Relaxed structures: In2Al2S5O

A uniaxial stress strained In2Al2S5O along [100]. Positive strain is tensile. Indices refer to the conventional cell of the ordered crystal (C2). The atoms and the rest of the lattice relaxed, so that the only stress is the imposed one.

In2Al2S5O (C2), -2% uniaxial strain along [100], relaxed in PBEsol:
{"group": "C2", "cell": {"a": 10.517, "b": 6.157, "c": 6.396, "beta": 121.68}, "sites": [["Al", "4c", 0.1003, 0.4764, 0.7762], ["In", "4c", 0.084, 0.0217, 0.3196], ["O", "2b", 0, 0.2508, 0.5], ["S", "2a", 0, 0.3218, 0], ["S", "4c", 0.1453, 0.6421, 0.4881], ["S", "4c", 0.163, 0.8235, 0.0014]]}

In2Al2S5O (C2), -1% uniaxial strain along [100], relaxed in PBEsol:
{"group": "C2", "cell": {"a": 10.624, "b": 6.135, "c": 6.404, "beta": 122.08}, "sites": [["Al", "4c", 0.101, 0.4765, 0.7772], ["In", "4c", 0.0849, 0.0221, 0.3211], ["O", "2b", 0, 0.2507, 0.5], ["S", "2a", 0, 0.3219, 0], ["S", "4c", 0.145, 0.6415, 0.4882], ["S", "4c", 0.163, 0.8237, 0.0013]]}

In2Al2S5O (C2), +1% uniaxial strain along [100], relaxed in PBEsol:
{"group": "C2", "cell": {"a": 10.839, "b": 6.092, "c": 6.423, "beta": 122.88}, "sites": [["Al", "4c", 0.1022, 0.4766, 0.7787], ["In", "4c", 0.0863, 0.0229, 0.324], ["O", "2b", 0, 0.2509, 0.5], ["S", "2a", 0, 0.3221, 0], ["S", "4c", 0.1446, 0.6404, 0.4882], ["S", "4c", 0.1633, 0.8237, 0.0013]]}

In2Al2S5O (C2), +2% uniaxial strain along [100], relaxed in PBEsol:
{"group": "C2", "cell": {"a": 10.946, "b": 6.069, "c": 6.433, "beta": 123.27}, "sites": [["Al", "4c", 0.1029, 0.4766, 0.7792], ["In", "4c", 0.087, 0.0233, 0.3252], ["O", "2b", 0, 0.251, 0.5], ["S", "2a", 0, 0.3222, 0], ["S", "4c", 0.1444, 0.6398, 0.4881], ["S", "4c", 0.1635, 0.8236, 0.0011]]}

In2Al2S5O (C2), +2% uniaxial strain along [100], other dimensions held, relaxed in PBEsol:
{"group": "C2", "cell": {"a": 10.946, "b": 6.113, "c": 6.45, "beta": 122.99}, "sites": [["Al", "4c", 0.1025, 0.4762, 0.7782], ["In", "4c", 0.0867, 0.0228, 0.3238], ["O", "2b", 0, 0.2518, 0.5], ["S", "2a", 0, 0.3214, 0], ["S", "4c", 0.1442, 0.6403, 0.4878], ["S", "4c", 0.1634, 0.8241, 0.0008]]}
